Trigonal Li2MgZnN2 from first principles

The starting structure is a calculated one, made by putting other elements into a structure from the Materials Project or the Crystallography Open Database and relaxing it with the learned potential PET-OMat.

How was it computed?
Our DFT code relaxed the cell in r2SCAN, with our DFT code's soft PAW datasets, plane waves to 500 eV, Gaussian smearing of 0.02 eV. That geometry also served for the hybrid HSE06 (our DFT code) and PBEsol+U (Quantum ESPRESSO; U = 6.5 eV on Zn 3d with atomic projectors). A copy was also relaxed with PBEsol (our DFT code).

Computing times, on virtual CPUs of a shared AMD EPYC server
Method | k-points | One run
r2SCAN (our DFT code) | 8×8×8 | 32 s on 1 CPU
PBEsol (our DFT code) | 8×8×8 | 14 s on 1 CPU
PBEsol+U (Quantum ESPRESSO) | 8×8×8 | not given
r2SCAN+D4 (our DFT code) | 8×8×8 | 17 s on 1 CPU
rMS-RPBEl (VASP) | 8×8×8 | not given
HSE06 (our DFT code) | 5×5×5 | 30 s on 1 CPU
DSH (VASP) | 5×5×5 | not given
One run is the wall time to compute the 6-atom cell from scratch, at fixed geometry with those k-points, plus any analysis of its bands, orbitals and charges, which differs between methods. One run of DSH (VASP) leaves out the run for its permittivity.

Where are the atoms?
The crystal is trigonal, R3m (No. 160, hexagonal axes), with a = 3.476 Å, c = 16.983 Å. Its sites are Li 3a (0, 0, 0.9997), 3a (0, 0, 0.4909); N 3a (0, 0, 0.3696), 3a (0, 0, 0.8699); Mg 3a (0, 0, 0.2438); Zn 3a (0, 0, 0.7464).

What is known of its stability?
At 0 K, r2SCAN finds no imaginary vibration at the zone centre.

What does the calculation predict?
Band gap (eV): r2SCAN gives 1.88, HSE06 gives 2.63, PBEsol gives 1.41, PBEsol+U gives 1.51
Formation energy (eV/atom): r2SCAN gives −0.587, PBEsol gives −0.521
Volume per atom (Å³): r2SCAN gives 9.87, PBEsol gives 9.86
Mean static permittivity: r2SCAN gives 12.0, PBEsol gives 12.9
Bulk modulus (GPa): PBEsol gives 112
Harmonic-mean electron mass (m_e): r2SCAN gives 0.216, PBEsol gives 0.186, PBEsol+U gives 0.192

In r2SCAN the gap is direct; the valence edge is mainly N p. rMS-RPBEl in the program VASP disagrees on the formation energy, giving −0.341 eV/atom.